Relaxed structures: MnVNP

Biaxial strain was applied to MnVNP in the (001) plane. Positive strain is tensile. Indices refer to the conventional cell of the ordered crystal (Cc). The atoms and the rest of the lattice relaxed, so that the only stress is the imposed one.

MnVNP (Cc), -1.6% biaxial strain in the (001) plane, relaxed in PBEsol (GPAW):
{"group": "Cc", "cell": {"a": 6.397, "b": 9.955, "c": 5.331, "beta": 90.73}, "sites": [["Mn", "4a", 0.1856, 0.2561, 0.5398], ["Mn", "4a", 0.2845, 0.2798, 0.0187], ["N", "4a", 0.259, 0.4184, 0.7426], ["N", "4a", 0.4995, 0.3468, 0.2075], ["P", "4a", 0.2628, 0.09, 0.2521], ["P", "4a", 0.4832, 0.1873, 0.7057], ["V", "4a", 0.0596, 0.4927, 0.4866], ["V", "4a", 0.4659, 0.4839, 0.474]]}

MnVNP (Cc), -0.8% biaxial strain in the (001) plane, relaxed in PBEsol (GPAW):
{"group": "Cc", "cell": {"a": 6.449, "b": 10.036, "c": 5.288, "beta": 90.72}, "sites": [["Mn", "4a", 0.1836, 0.2566, 0.5419], ["Mn", "4a", 0.2842, 0.2825, 0.0212], ["N", "4a", 0.0001, 0.1522, 0.7078], ["N", "4a", 0.2602, 0.4175, 0.7415], ["P", "4a", 0.2634, 0.0912, 0.2519], ["P", "4a", 0.4813, 0.1869, 0.7048], ["V", "4a", 0.0615, 0.4928, 0.4856], ["V", "4a", 0.4657, 0.4845, 0.4724]]}

MnVNP (Cc), +0.8% biaxial strain in the (001) plane, relaxed in PBEsol (GPAW):
{"group": "Cc", "cell": {"a": 6.553, "b": 10.198, "c": 5.206, "beta": 90.49}, "sites": [["Mn", "4a", 0.1811, 0.256, 0.5452], ["Mn", "4a", 0.2849, 0.2886, 0.026], ["N", "4a", 0.0019, 0.1504, 0.7105], ["N", "4a", 0.2607, 0.4156, 0.7393], ["P", "4a", 0.2637, 0.0933, 0.2469], ["P", "4a", 0.4789, 0.1862, 0.7046], ["V", "4a", 0.0638, 0.4927, 0.4849], ["V", "4a", 0.4649, 0.488, 0.4696]]}

MnVNP (Cc), +1.6% biaxial strain in the (001) plane, relaxed in PBEsol (GPAW):
{"group": "Cc", "cell": {"a": 6.605, "b": 10.279, "c": 5.163, "beta": 90.32}, "sites": [["Mn", "4a", 0.18, 0.255, 0.5468], ["Mn", "4a", 0.2853, 0.2914, 0.0282], ["N", "4a", 0.0025, 0.1496, 0.7129], ["N", "4a", 0.2607, 0.4145, 0.7379], ["P", "4a", 0.2637, 0.0943, 0.243], ["P", "4a", 0.478, 0.1858, 0.7049], ["V", "4a", 0.0646, 0.4925, 0.4847], ["V", "4a", 0.465, 0.4906, 0.4686]]}

MnVNP (Cc), +1.6% biaxial strain in the (001) plane, other dimensions held, relaxed in PBEsol (GPAW):
{"group": "Cc", "cell": {"a": 6.605, "b": 10.279, "c": 5.247, "beta": 90.67}, "sites": [["Mn", "4a", 0.1808, 0.2557, 0.548], ["Mn", "4a", 0.2855, 0.2905, 0.0272], ["N", "4a", 0.0033, 0.1481, 0.707], ["N", "4a", 0.2601, 0.4154, 0.739], ["P", "4a", 0.2633, 0.0951, 0.2456], ["P", "4a", 0.4799, 0.1861, 0.707], ["V", "4a", 0.0646, 0.4935, 0.4852], ["V", "4a", 0.4626, 0.4868, 0.4681]]}
